Computed properties of BaYPdNiO5 (P4mm)

This crystal was modelled from BaYCuNiO5 (P4mm) by replacing Cu by Pd.

Method
The geometry is from r2SCAN (VASP, 520 eV cutoff) under symmetry constraints. Single-point runs followed with revTPSS (VASP). Values from PBEsol (VASP) and the machine-learned potential PET-OMat-S follow a separate relaxation.

Computing times, on virtual CPUs of a shared Intel Xeon server
Method | k-points | One run
r2SCAN (VASP) | 8×8×4 | not given
PBEsol (VASP) | 8×8×4 | not given
revTPSS (VASP) | 8×8×4 | not given
r2SCAN-L (VASP) | 8×8×4 | not given
PET-OMat-S | n/a | under 1 s on 1 CPU
PBEsol+DMFT (w2dynamics) | 10×10×6 | 9.8 min on 8 CPUs
One run is the wall time to compute the 9-atom cell from scratch, at fixed geometry with those k-points, plus any analysis of its bands, orbitals and charges, which differs between methods. DMFT's k-points and times are for primitive cells, which can have fewer atoms, and one run covers its bands and all the iterations of its loop.

The properties listed below are for a state with no moment on Ni. Optical values are for the mean permittivity over polarisations, from direct transitions, broadened by 0.1 eV or more, and lack excitons, local fields and phonons. They have a k-mesh of their own (14×14×8), which can leave them a few per cent off. Free electrons have Gaussian fillings of 0.2 eV here, and an assumed damping of 0.1 eV. In tests on known metals, the reflectance of orange or red light was typically 5 points off, but up to 30 in coloured ones such as copper and gold. In tests on known crystals, the index and extinction at 193 nm were typically 0.1 off, and at times 0.6.

Properties
Formation energy (eV/atom): r2SCAN gives −2.142, PBEsol gives −1.989
Volume per atom (Å³): r2SCAN gives 12.88, PBEsol gives 12.62, PET-OMat-S gives 13.56
Reflectance at 589 nm (%): r2SCAN gives 39.6, PBEsol gives 45.1, revTPSS gives 40.1
Refractive index at 589 nm: r2SCAN gives 1.84, PBEsol gives 1.94, revTPSS gives 1.92
Extinction coefficient at 193 nm: r2SCAN gives 0.74, PBEsol gives 1.00, revTPSS gives 0.97
Bulk modulus (GPa): PET-OMat-S gives 121

It has no band gap in r2SCAN, and the states at the Fermi level are mainly Ni d and O p. The hybrid HSE06 in the program VASP has no result, as it failed a test of convergence. Dynamical mean-field theory (PBEsol+DMFT in w2dynamics; U = 8.9 eV and J = 0.93 eV on Ni d; U = 5.2 eV and J = 0.7 eV on Pd d; a static U of 8 eV on O p) describes the paramagnet at 600 K. Such results depend on U and J, and some true Mott insulators stay metals. The paramagnet is a metal whose quasiparticles are damped, so its mass enhancement is rough. It has a mass enhancement of 3.3 and unscreened d moments of up to 0.9 μB.

Stability
At 0 K, PET-OMat-S finds it unstable, with imaginary vibration in a supercell of 36 atoms (down to 141i cm⁻¹).

Structure
Tetragonal, P4mm (No. 99), with a = 3.904 Å, c = 7.605 Å
O 1b (1/2, 1/2, 0.024), 2c (0, 1/2, 0.309), 2c (0, 1/2, 0.677)
Ni 1b (1/2, 1/2, 0.274)
Pd 1b (1/2, 1/2, 0.726)
Y 1a (0, 0, 0.490)
Ba 1a (0, 0, 0.011)